Relaxed structures: Ge2Si

One point defect at a time was put into Ge2Si: Si vacancy (site 1 of 2); Ge-on-Si antisite (site 1 of 2); Ge vacancy (next to 1 Ge and 3 Si). The perfect cell has 24 atoms. Its lattice was held, and the atoms relaxed.

Ge2Si (P3m1), relaxed in PBE (Quantum ESPRESSO):
{"group": "P3m1", "cell": {"a": 3.995, "c": 9.781}, "sites": [["Ge", "1a", 0, 0, 0.7545], ["Ge", "1b", "1/3", "2/3", 0.0831], ["Ge", "1c", "2/3", "1/3", 0.4122], ["Ge", "1c", "2/3", "1/3", 0.6668], ["Si", "1a", 0, 0, 0.0019], ["Si", "1b", "1/3", "2/3", 0.3314]]}

A neutral Si vacancy (site 1 of 2) in Ge2Si (P3m1), 24-atom cell, relaxed in PBE (Quantum ESPRESSO):
{"group": "P3m1", "cell": {"a": 7.99, "c": 9.781}, "sites": [["Ge", "1a", 0, 0, 0.1944], ["Ge", "1b", "1/3", "2/3", 0.9133], ["Ge", "1c", "2/3", "1/3", 0.3346], ["Ge", "1c", "2/3", "1/3", 0.5927], ["Ge", "3d", 0.0037, 0.5019, 0.2515], ["Ge", "3d", 0.1588, 0.3175, 0.3257], ["Ge", "3d", 0.1641, 0.3282, 0.5853], ["Ge", "3d", 0.3377, 0.1689, 0.9265], ["Si", "1b", "1/3", "2/3", 0.6607], ["Si", "3d", 0.0041, 0.502, 0.0043], ["Si", "3d", 0.3306, 0.1653, 0.6754]]}

A neutral Ge-on-Si antisite (site 1 of 2) in Ge2Si (P3m1), 24-atom cell, relaxed in PBE (Quantum ESPRESSO):
{"group": "P3m1", "cell": {"a": 7.99, "c": 9.781}, "sites": [["Ge", "1a", 0, 0, 0.2505], ["Ge", "1a", 0, 0, 0.9982], ["Ge", "1b", "1/3", "2/3", 0.9172], ["Ge", "1c", "2/3", "1/3", 0.332], ["Ge", "1c", "2/3", "1/3", 0.5857], ["Ge", "3d", 0.0001, 0.5, 0.2453], ["Ge", "3d", 0.167, 0.334, 0.5885], ["Ge", "3d", 0.1672, 0.3344, 0.3343], ["Ge", "3d", 0.3383, 0.1692, 0.9152], ["Si", "1b", "1/3", "2/3", 0.6697], ["Si", "3d", 0, 0.5, 0.998], ["Si", "3d", 0.3343, 0.1671, 0.6676]]}

A neutral Ge vacancy (next to 1 Ge and 3 Si) in Ge2Si (P3m1), 24-atom cell, relaxed in PBE (Quantum ESPRESSO):
{"group": "P3m1", "cell": {"a": 7.99, "c": 9.781}, "sites": [["Ge", "1a", 0, 0, 0.5958], ["Ge", "1b", "1/3", "2/3", 0.2374], ["Ge", "1c", "2/3", "1/3", 0.9116], ["Ge", "3d", 0.165, 0.33, 0.9051], ["Ge", "3d", 0.2901, 0.145, 0.2428], ["Ge", "3d", 0.5018, 0.0035, 0.5693], ["Ge", "3d", 0.5039, 0.0078, 0.312], ["Si", "1b", "1/3", "2/3", 0.9842], ["Si", "1c", "2/3", "1/3", 0.6597], ["Si", "3d", 0.1701, 0.3401, 0.6527], ["Si", "3d", 0.3314, 0.1657, 0.9928]]}
